Computed properties of Lu4Sb2O (I4/mmm)

The starting structure is that of Sm4Bi2O (I4/mmm), with Bi replaced by Sb and Sm replaced by Lu.

How was it computed?
VASP relaxed the cell in PBE, with PBE PAW potentials (O, Sb, Lu_3), a 520 eV cutoff, Gaussian smearing of 0.1 eV. That geometry also served for LAK (VASP). A copy was also relaxed with the machine-learned potential MACE-MPA-0.

Computing times, on virtual CPUs of a shared server
Method | k-points | One run
PBE (VASP) | 9×9×9 | 4.7 min on 1 CPU
LAK (VASP) | 9×9×9 | 3.7 min on 8 CPUs
MACE-MPA-0 | n/a | under 1 s on 1 CPU
One run is the wall time to compute the 7-atom cell from scratch, at fixed geometry with those k-points, plus any analysis of its bands, orbitals and charges, which differs between methods.

A machine-learned potential finds that this structure, once disturbed, distorts and gains at least 34 meV per atom. The density of states is a broadened average over interpolated bands, and can be 20% or more from the value at the Fermi level itself. PBE (VASP): With the Lu_3 pseudopotential, Lu's bonds to O and F come out up to about 1% shorter than in all-electron runs with the same functional, and volumes up to 4% smaller.

Where are the atoms?
The crystal is tetragonal (I4/mmm). Its primitive cell in extended XYZ format, in Å:
7
Lattice="0 -4.3644 0 -4.3644 0 0 2.1822 -2.1822 -8.4415" pbc="T T T"
O 0 0 0
Sb 0 -4.364 -6.157
Sb -2.182 -2.182 -2.285
Lu -2.182 0 0
Lu 0 -2.182 0
Lu 0 -4.364 -3.107
Lu -2.182 -2.182 -5.334

What is known of its stability?
At 0 K, MACE-MPA-0 finds it unstable, with imaginary vibration at the zone centre (down to 111i cm⁻¹).

What does the calculation predict?
Property | Method and value
Formation energy (eV/atom) | PBE gives −1.331, MACE-MPA-0 gives −1.364
Volume per atom (Å³) | PBE gives 22.97, MACE-MPA-0 gives 22.46
Bulk modulus (GPa) | MACE-MPA-0 gives 78
Density of states at E_F (states/eV per atom) | PBE gives 0.50, LAK gives 0.39

It has no band gap in PBE, and the states at the Fermi level are mainly Lu d.